Relaxed structures: Mg2ZrTiN4

In Mg2ZrTiN4, every Ti atom was replaced by V, Mn, Mo or Sn. Each began in the structure of Mg2ZrTiN4, and the atoms and the lattice relaxed within its symmetry.

Mg2ZrTiN4 (P2/m), relaxed in PBEsol (VASP):
{"group": "P2/m", "cell": {"a": 5.349, "b": 3.107, "c": 5.371, "beta": 109.54}, "sites": [["Mg", "1a", 0, 0, 0], ["Mg", "1f", 0, 0.5, 0.5], ["N", "2m", 0.2636, 0, 0.7442], ["N", "2n", 0.2681, 0.5, 0.2656], ["Ti", "1g", 0.5, 0, 0.5], ["Zr", "1e", 0.5, 0.5, 0]]}

Mg2ZrVN4 (P2/m), relaxed in PBEsol (VASP):
{"group": "P2/m", "cell": {"a": 5.28, "b": 3.053, "c": 5.346, "beta": 109.1}, "sites": [["Mg", "1a", 0, 0, 0], ["Mg", "1e", 0.5, 0.5, 0], ["N", "2m", 0.2615, 0, 0.7383], ["N", "2n", 0.2678, 0.5, 0.2665], ["V", "1g", 0.5, 0, 0.5], ["Zr", "1f", 0, 0.5, 0.5]]}

Mg2ZrMnN4 (P2/m), spin-polarized, relaxed in PBEsol (VASP):
{"group": "P2/m", "cell": {"a": 5.234, "b": 3.082, "c": 5.35, "beta": 109.35}, "sites": [["Mg", "1a", 0, 0, 0], ["Mg", "1e", 0.5, 0.5, 0], ["Mn", "1g", 0.5, 0, 0.5], ["N", "2m", 0.2584, 0, 0.7387], ["N", "2n", 0.2738, 0.5, 0.2707], ["Zr", "1f", 0, 0.5, 0.5]]}

Mg2ZrMoN4 (P2/m), unstable to distortion according to a learned potential, relaxed in PBEsol (VASP):
{"group": "P2/m", "cell": {"a": 5.326, "b": 3.058, "c": 5.439, "beta": 108.95}, "sites": [["Mg", "1a", 0, 0, 0], ["Mg", "1e", 0.5, 0.5, 0], ["Mo", "1g", 0.5, 0, 0.5], ["N", "2m", 0.2574, 0, 0.7439], ["N", "2n", 0.2599, 0.5, 0.2567], ["Zr", "1f", 0, 0.5, 0.5]]}

Mg2ZrSnN4 (P2/m), relaxed in PBEsol (VASP):
{"group": "P2/m", "cell": {"a": 5.489, "b": 3.184, "c": 5.498, "beta": 110.0}, "sites": [["Mg", "1a", 0, 0, 0], ["Mg", "1e", 0.5, 0.5, 0], ["N", "2m", 0.2412, 0, 0.7433], ["N", "2n", 0.2566, 0.5, 0.2582], ["Sn", "1g", 0.5, 0, 0.5], ["Zr", "1f", 0, 0.5, 0.5]]}

Mg2ZrMnN4 (P2/m), held on the lattice of Mg2ZrTiN4, spin-polarized, relaxed in r2SCAN (VASP):
{"group": "P2/m", "cell": {"a": 5.366, "b": 3.12, "c": 5.392, "beta": 109.54}, "sites": [["Mg", "1a", 0, 0, 0], ["Mg", "1f", 0, 0.5, 0.5], ["Mn", "1g", 0.5, 0, 0.5], ["N", "2m", 0.2622, 0, 0.7438], ["N", "2n", 0.27, 0.5, 0.2716], ["Zr", "1e", 0.5, 0.5, 0]]}

Mg2ZrMnN4 (P2/m), held on the lattice of Mg2ZrTiN4, spin-polarized, relaxed in PBEsol (VASP):
{"group": "P2/m", "cell": {"a": 5.349, "b": 3.108, "c": 5.371, "beta": 109.54}, "sites": [["Mg", "1a", 0, 0, 0], ["Mg", "1f", 0, 0.5, 0.5], ["Mn", "1g", 0.5, 0, 0.5], ["N", "2m", 0.2633, 0, 0.743], ["N", "2n", 0.2722, 0.5, 0.2736], ["Zr", "1e", 0.5, 0.5, 0]]}
